Relaxed structures: Pt3Ag

In Pt3Ag, every Ag atom was replaced by Ni or Cd. Each began in the structure of Pt3Ag, and the atoms and the lattice relaxed within its symmetry.

Pt3Ag (Pm-3m), relaxed in rev-vdW-DF2 (CP2K):
{"group": "Pm-3m", "cell": {"a": 3.984}, "sites": [["Ag", "1a", 0, 0, 0], ["Pt", "3c", 0, 0.5, 0.5]]}

Pt3Ni (Pm-3m), spin-polarized, relaxed in HISS (our DFT code) (doubtful):
{"group": "Pm-3m", "cell": {"a": 3.851}, "sites": [["Ni", "1a", 0, 0, 0], ["Pt", "3c", 0, 0.5, 0.5]]}

Pt3Cd (Pm-3m), relaxed in SG4 (VASP):
{"group": "Pm-3m", "cell": {"a": 3.977}, "sites": [["Cd", "1a", 0, 0, 0], ["Pt", "3c", 0, 0.5, 0.5]]}

Pt3Cd (Pm-3m), relaxed in HISS (our DFT code):
{"group": "Pm-3m", "cell": {"a": 3.987}, "sites": [["Cd", "1a", 0, 0, 0], ["Pt", "3c", 0, 0.5, 0.5]]}

Pt3Cd (Pm-3m), relaxed in rev-vdW-DF2 (CP2K):
{"group": "Pm-3m", "cell": {"a": 4.028}, "sites": [["Cd", "1a", 0, 0, 0], ["Pt", "3c", 0, 0.5, 0.5]]}

Pt3Cd (Pm-3m), held on the lattice of Pt3Ag, relaxed in r2SCAN (our DFT code):
{"group": "Pm-3m", "cell": {"a": 3.967}, "sites": [["Cd", "1a", 0, 0, 0], ["Pt", "3c", 0, 0.5, 0.5]]}

Pt3Cd (Pm-3m), held on the lattice of Pt3Ag, relaxed in PBEsol (VASP):
{"group": "Pm-3m", "cell": {"a": 3.938}, "sites": [["Cd", "1a", 0, 0, 0], ["Pt", "3c", 0, 0.5, 0.5]]}

Pt3Cd (Pm-3m), held on the lattice of Pt3Ag, relaxed in SCAN (VASP):
{"group": "Pm-3m", "cell": {"a": 3.93}, "sites": [["Cd", "1a", 0, 0, 0], ["Pt", "3c", 0, 0.5, 0.5]]}

Pt3Cd (Pm-3m), held on the lattice of Pt3Ag, relaxed in HISS (our DFT code):
{"group": "Pm-3m", "cell": {"a": 3.95}, "sites": [["Cd", "1a", 0, 0, 0], ["Pt", "3c", 0, 0.5, 0.5]]}

Pt3Cd (Pm-3m), held on the lattice of Pt3Ag, relaxed in HSE06 (our DFT code):
{"group": "Pm-3m", "cell": {"a": 3.959}, "sites": [["Cd", "1a", 0, 0, 0], ["Pt", "3c", 0, 0.5, 0.5]]}
